Relaxed structures: Nb2Ru

Films of Nb2Ru with (10-10) faces were cut to different thicknesses. Each has the bulk's composition, and bare surfaces. Indices refer to the conventional cell of the ordered crystal (P-3m1). On the cubic axes of the simpler crystal in which Nb and Ru aren't told apart, (10-10) is of the type {211}. The in-plane lattice was held at the bulk's, and all atoms relaxed.

The (10-10) surface of Nb2Ru (P-3m1), 3.9 Å film, relaxed in r2SCAN:
6
Lattice="4.5271 0 0 0 5.5304 0 0 0 15.5958" pbc="T T F"
Nb 0 1.108 6.522
Ru 0 3.921 6.827
Nb 2.264 0 7.798
Nb 2.264 2.765 7.798
Ru 0 1.609 8.769
Nb 0 4.422 9.074

The (10-10) surface of Nb2Ru (P-3m1), 3.9 Å film, relaxed in PBEsol:
6
Lattice="4.496 0 0 0 5.4848 0 0 0 15.5958" pbc="T T F"
Nb 0 1.069 6.547
Ru 0 3.854 6.811
Nb 2.248 0 7.798
Nb 2.248 2.742 7.798
Ru 0 1.631 8.785
Nb 0 4.415 9.049

The (10-10) surface of Nb2Ru (P-3m1), 7.8 Å film, relaxed in r2SCAN:
12
Lattice="4.5271 0 0 0 5.5304 0 0 0 19.4894" pbc="T T F"
Nb 0 0.995 6.539
Ru 0 3.694 6.799
Nb 2.264 0.067 7.689
Nb 2.264 2.755 7.723
Ru 0 1.782 9.135
Nb 0 4.596 9.101
Nb 2.264 0.934 10.389
Ru 2.264 3.748 10.354
Nb 0 2.775 11.767
Nb 0 5.464 11.8
Ru 2.264 1.836 12.691
Nb 2.264 4.535 12.951

The (10-10) surface of Nb2Ru (P-3m1), 7.8 Å film, relaxed in PBEsol:
12
Lattice="4.496 0 0 0 5.4848 0 0 0 19.4894" pbc="T T F"
Nb 0 0.988 6.573
Ru 0 3.676 6.809
Nb 2.248 0.063 7.707
Nb 2.248 2.735 7.734
Ru 0 1.77 9.142
Nb 0 4.559 9.113
Ru 2.248 3.714 10.347
Nb 2.248 0.925 10.377
Nb 0 2.75 11.755
Nb 0 5.422 11.782
Ru 2.248 1.809 12.68
Nb 2.248 4.497 12.917

The (10-10) surface of Nb2Ru (P-3m1), 11.7 Å film, relaxed in r2SCAN:
18
Lattice="4.5271 0 0 0 5.5304 0 0 0 23.3831" pbc="T T F"
Nb 0 1.008 6.528
Ru 0 3.67 6.77
Nb 2.264 0.065 7.706
Nb 2.264 2.762 7.731
Ru 0 1.814 9.069
Nb 0 4.617 9.075
Ru 2.264 3.659 10.344
Nb 2.264 0.929 10.374
Nb 0 0 11.692
Nb 0 2.765 11.692
Ru 2.264 1.871 13.039
Nb 2.264 4.601 13.009
Nb 0 0.914 14.308
Ru 0 3.717 14.314
Nb 2.264 2.768 15.652
Nb 2.264 5.465 15.677
Ru 0 1.861 16.613
Nb 0 4.522 16.855

The (10-10) surface of Nb2Ru (P-3m1), 11.7 Å film, relaxed in PBEsol:
18
Lattice="4.496 0 0 0 5.4848 0 0 0 23.3831" pbc="T T F"
Nb 0 0.997 6.57
Ru 0 3.66 6.795
Nb 2.248 0.065 7.731
Nb 2.248 2.746 7.755
Ru 0 1.8 9.087
Nb 0 4.584 9.1
Ru 2.248 3.639 10.345
Nb 2.248 0.928 10.388
Nb 0 0 11.692
Nb 0 2.742 11.692
Ru 2.248 1.846 13.038
Nb 2.248 4.557 12.995
Nb 0 0.901 14.284
Ru 0 3.685 14.296
Nb 2.248 2.739 15.628
Nb 2.248 5.42 15.652
Ru 0 1.825 16.588
Nb 0 4.487 16.813

The (10-10) surface of Nb2Ru (P-3m1), 15.6 Å film, relaxed in r2SCAN:
24
Lattice="4.5271 0 0 0 5.5304 0 0 0 27.2767" pbc="T T F"
Nb 0 0.99 6.532
Ru 0 3.644 6.762
Nb 2.264 0.048 7.697
Nb 2.264 2.748 7.715
Ru 0 1.793 9.059
Nb 0 4.591 9.074
Ru 2.264 3.654 10.328
Nb 2.264 0.934 10.361
Nb 0 2.762 11.717
Nb 0 5.526 11.689
Ru 2.264 1.874 12.974
Nb 2.264 4.626 12.98
Nb 0 0.905 14.296
Ru 0 3.657 14.303
Nb 2.264 0.005 15.588
Nb 2.264 2.768 15.56
Ru 0 1.876 16.949
Nb 0 4.596 16.915
Nb 2.264 0.94 18.203
Ru 2.264 3.738 18.217
Nb 0 2.783 19.562
Nb 0 5.483 19.58
Ru 2.264 1.887 20.515
Nb 2.264 4.54 20.745

The (10-10) surface of Nb2Ru (P-3m1), 15.6 Å film, relaxed in PBEsol:
24
Lattice="4.496 0 0 0 5.4848 0 0 0 27.2767" pbc="T T F"
Nb 0 0.978 6.587
Ru 0 3.631 6.806
Nb 2.248 0.047 7.741
Nb 2.248 2.729 7.754
Ru 0 1.781 9.092
Nb 0 4.558 9.113
Nb 2.248 0.928 10.384
Ru 2.248 3.63 10.35
Nb 0 2.742 11.728
Nb 0 5.483 11.703
Ru 2.248 1.854 12.979
Nb 2.248 4.587 12.984
Nb 0 0.898 14.293
Ru 0 3.631 14.298
Nb 2.248 2.743 15.548
Nb 2.248 0.002 15.574
Ru 0 1.855 16.926
Nb 0 4.556 16.893
Nb 2.248 0.927 18.164
Ru 2.248 3.704 18.185
Nb 0 2.756 19.523
Nb 0 5.438 19.536
Ru 2.248 1.854 20.471
Nb 2.248 4.506 20.69
